Crystal record: MnNi2Mg3 (P4/mmm)

This crystal was modelled from MnFe2Al3 (P4/mmm) by replacing Fe by Ni, then replacing Al by Mg.

How was it computed?
The geometry is from r2SCAN (500 eV cutoff) under symmetry constraints. Values from the hybrid HSE06 follow a separate relaxation.

Computing times, on virtual CPUs of a shared AMD EPYC server
Method | k-points | One run
r2SCAN | 11×11×2 | 3 min on 1 CPU
r2SCAN (second run) | 11×11×2 | 2 min on 1 CPU
HSE06 | 10×10×2 | 71 s on 16 CPUs
PBEsol+DMFT (w2dynamics) | 14×14×4 | not given
One run is the wall time to compute the 12-atom cell from scratch, at fixed geometry with those k-points, plus any analysis of its bands, orbitals and charges, which differs between methods. DMFT's k-points and times are for primitive cells, which can have fewer atoms, and one run covers its bands and all the iterations of its loop.

r2SCAN: This metal's shear constants change too much with the k-mesh or smearing to give. r2SCAN tends to overstate a metal's moments. The formation energy's elemental references include antiferromagnetic fcc Mn. HSE06 tends to make a metal's bands too wide and its moments too large, so a GGA is often nearer to measurement. Bulk MnNi2Mg3 was computed with one antiparallel order, which can lower its symmetry. At its relaxed geometry under PBEsol, the parallel order ends about 35 meV per magnetic atom lower, so the moment, gap and stability given are not the ground state's. That test may not hold for r2SCAN, which finds much larger moments.

What does the calculation predict?
Formation energy (eV/atom): r2SCAN gives −0.012
Spin moment per atom (μB): r2SCAN gives 0.00, HSE06 gives 0.12
Volume per atom (Å³): r2SCAN gives 15.32
Bulk modulus (GPa): r2SCAN gives 71

It has no band gap in r2SCAN. It has none in HSE06 either. Dynamical mean-field theory (PBEsol+DMFT in w2dynamics; U = 6 eV and J = 0.76 eV on Mn d; U = 8.5 eV and J = 0.93 eV on Ni d) describes the paramagnet at 600 K. Such results depend on U and J. The paramagnet is a metal whose carriers scatter strongly off the large moments of Mn, so no mass enhancement is given. It has unscreened d moments of up to 3.7 μB.

What has been measured?
A sample of this composition has been made, with a cell that fits Fd-3m (Huang et al., 2010).

What is known of its stability?
At 0 K, PBEsol in a DFT program finds no imaginary vibration at the zone centre.

Where are the atoms?
The crystal is tetragonal (P4/mmm). Its 12-atom cell in fractional coordinates:
a, b, c = 2.956, 2.956, 21.044 Å; α, β, γ = 90°, 90°, 90°
Mg 0.5 0.5 0.25
Mg 0.5 0.5 0.1011
Mg 0.5 0.5 0.3989
Mg 0.5 0.5 0.75
Mg 0.5 0.5 0.6011
Mg 0.5 0.5 0.8989
Mn 0 0 0
Mn 0 0 0.5
Ni 0 0 0.1759
Ni 0 0 0.3241
Ni 0 0 0.6759
Ni 0 0 0.8241